Relaxed structures: FePtNi3

Biaxial strain was applied to FePtNi3 in the (001) plane. Positive strain is tensile. The atoms and the rest of the lattice relaxed, so that the only stress is the imposed one.

FePtNi3 (I4mm), -2% biaxial strain in the (001) plane, spin-polarized, relaxed in PBE (VASP):
{"group": "I4mm", "cell": {"a": 2.567, "c": 18.192}, "sites": [["Fe", "2a", 0, 0, 0.9972], ["Ni", "2a", 0, 0, 0.4018], ["Ni", "2a", 0, 0, 0.5929], ["Ni", "2a", 0, 0, 0.8069], ["Pt", "2a", 0, 0, 0.2011]]}

FePtNi3 (I4mm), -1% biaxial strain in the (001) plane, spin-polarized, relaxed in PBE (VASP):
{"group": "I4mm", "cell": {"a": 2.593, "c": 17.98}, "sites": [["Fe", "2a", 0, 0, 0.9972], ["Ni", "2a", 0, 0, 0.4018], ["Ni", "2a", 0, 0, 0.5929], ["Ni", "2a", 0, 0, 0.8069], ["Pt", "2a", 0, 0, 0.2012]]}

FePtNi3 (I4mm), +1% biaxial strain in the (001) plane, spin-polarized, relaxed in PBE (VASP):
{"group": "I4mm", "cell": {"a": 2.645, "c": 17.525}, "sites": [["Fe", "2a", 0, 0, 0.997], ["Ni", "2a", 0, 0, 0.402], ["Ni", "2a", 0, 0, 0.5925], ["Ni", "2a", 0, 0, 0.8072], ["Pt", "2a", 0, 0, 0.2013]]}

FePtNi3 (I4mm), +2% biaxial strain in the (001) plane, spin-polarized, relaxed in PBE (VASP):
{"group": "I4mm", "cell": {"a": 2.671, "c": 17.277}, "sites": [["Fe", "2a", 0, 0, 0.997], ["Ni", "2a", 0, 0, 0.4022], ["Ni", "2a", 0, 0, 0.5921], ["Ni", "2a", 0, 0, 0.8074], ["Pt", "2a", 0, 0, 0.2014]]}

FePtNi3 (I4mm), +2% biaxial strain in the (001) plane, other dimensions held, spin-polarized, relaxed in PBE (VASP):
{"group": "I4mm", "cell": {"a": 2.671, "c": 17.759}, "sites": [["Fe", "2a", 0, 0, 0.9972], ["Ni", "2a", 0, 0, 0.4019], ["Ni", "2a", 0, 0, 0.5928], ["Ni", "2a", 0, 0, 0.8067], ["Pt", "2a", 0, 0, 0.2014]]}
